Relaxed structures: SnGe4C

Films of SnGe4C with (11-20) faces were cut to different thicknesses. Each has the bulk's composition, and bare surfaces. Indices refer to the conventional cell of the ordered crystal (P3m1). The in-plane lattice was held at the bulk's, and all atoms relaxed.

The (11-20) surface of SnGe4C (P3m1), 3.9 Å film, relaxed in PBE (GPAW):
12
Lattice="9.8591 0 0 0 6.7923 0 0 0 14.9608" pbc="T T F"
Sn 9.633 3.449 5.885
Ge 3.275 6.069 6.047
Ge 1.047 5.538 7.117
Ge 7.305 2.997 7.345
Ge 4.43 1.06 7.449
C 6.352 1.264 7.358
Ge 4.43 4.456 7.512
C 6.352 4.66 7.602
Ge 7.305 6.394 7.615
Ge 1.047 2.142 7.844
Ge 3.275 2.673 8.914
Sn 9.633 0.053 9.076

The (11-20) surface of SnGe4C (P3m1), 5.9 Å film, relaxed in PBE (GPAW):
18
Lattice="9.8591 0 0 0 6.7923 0 0 0 16.9215" pbc="T T F"
Sn 9.607 3.148 5.885
Ge 3.642 5.421 6.084
Ge 1.171 5.388 6.844
Ge 4.332 0.923 6.992
Ge 7.041 3.184 7.036
C 6.194 1.353 7.71
Sn 0.043 0.473 8.461
Ge 3.201 2.614 8.461
Ge 0.777 3.169 8.461
C 6.483 4.582 8.461
Ge 4.468 4.895 8.461
Ge 7.317 6.56 8.461
C 6.194 1.353 9.211
Ge 4.332 0.923 9.93
Ge 7.041 3.184 9.886
Ge 1.171 5.388 10.078
Ge 3.642 5.421 10.837
Sn 9.607 3.148 11.036

The (11-20) surface of SnGe4C (P3m1), 7.8 Å film, relaxed in PBE (GPAW):
24
Lattice="9.8591 0 0 0 6.7923 0 0 0 18.8823" pbc="T T F"
Sn 9.519 2.841 6.006
Ge 3.688 5.353 5.961
Ge 1.19 5.159 6.775
Ge 4.311 0.819 6.954
C 6.14 1.277 7.318
Ge 7.112 3.009 7.354
Sn 9.713 0.466 7.928
Ge 4.451 4.646 8.337
C 6.463 4.536 8.518
Ge 7.073 6.772 8.496
Ge 3.341 2.408 8.573
Ge 1.082 3.467 8.592
Ge 1.082 0.071 10.29
Ge 3.341 5.804 10.309
C 6.463 1.14 10.364
Ge 7.073 3.376 10.386
Ge 4.451 1.25 10.545
Sn 9.713 3.862 10.955
Ge 7.112 6.405 11.528
C 6.14 4.674 11.564
Ge 4.311 4.215 11.928
Ge 1.19 1.763 12.107
Ge 3.688 1.957 12.921
Sn 9.519 6.237 12.876
